Computed properties of LuRu2 (Fd-3m)

LuRu2 was modelled from LuIr2 (Fd-3m) by replacing Ir by Ru.

Our DFT code relaxed the cell in r2SCAN, with our DFT code's soft PAW datasets, plane waves to 500 eV, Gaussian smearing of 0.1 eV. A copy was also relaxed with PBEsol (our DFT code).

Computing times, on virtual CPUs of a shared AMD EPYC server
Method | k-points | One run
r2SCAN (our DFT code) | 8×8×8 | 34 s on 1 CPU
PBEsol (our DFT code) | 8×8×8 | 22 s on 1 CPU
MS2 (VASP) | 8×8×8 | not given
rMS-RPBEl (VASP) | 8×8×8 | not given
HSE06 (our DFT code) | 7×7×7 | 66 s on 6 CPUs
One run is the wall time to compute the 6-atom cell from scratch, at fixed geometry with those k-points, plus any analysis of its bands, orbitals and charges, which differs between methods.

The plasma energy is the unscreened one, from the bands' slopes on the Fermi surface, which was sampled on a fine grid of its own, and not on the k-mesh. It is not the plasmon's energy, which is shifted by transitions between bands. Among metals that have been measured, Drude fits to optical data mostly come within 10% of such values for simple and noble metals. They are up to about 40% lower for transition metals and their compounds, and lower still for strongly correlated ones. The resistivity is only the part that phonons cause in a perfect, ordered crystal, by the Boltzmann equation with harmonic phonons and no thermal expansion. In tests, half of 74 compounds measured 1.1 to 2 times r2SCAN's value, or 1.2 to 2.1 times PBEsol's, in part from their defects. A quarter measured more, carbides often several times as much, and a few about a third less than was computed. With a mean free path under about 3 nm a real metal's resistivity begins to saturate. That is left out, and may be why PBEsol puts titanium's and vanadium's about 25% high.

Property | Method and value
Formation energy (eV/atom) | r2SCAN gives −0.363, PBEsol gives −0.295
Volume per atom (Å³) | r2SCAN gives 16.98, PBEsol gives 16.67
Resistivity from phonons at 300 K (mean over directions), in μΩ cm | PBEsol gives 69.0
Drude plasma energy (mean over directions), in eV | r2SCAN gives 3.95, PBEsol gives 3.96

It has no band gap in r2SCAN, and the states at the Fermi level are mainly Ru d. It has none in HSE06 either.

At 0 K, r2SCAN finds an imaginary vibration in a supercell of 48 atoms, which may only come from too few k-points, though PBEsol finds no imaginary vibration in a supercell of 48 atoms.

The crystal is cubic (Fd-3m). Its primitive cell in extended XYZ format, in Å:
6
Lattice="0 3.7069 3.7069 3.7069 0 3.7069 3.7069 3.7069 0" pbc="T T T"
Lu 5.56 5.56 5.56
Lu 3.707 3.707 3.707
Ru 0.927 0.927 0.927
Ru 0.927 2.78 2.78
Ru 2.78 2.78 0.927
Ru 2.78 0.927 2.78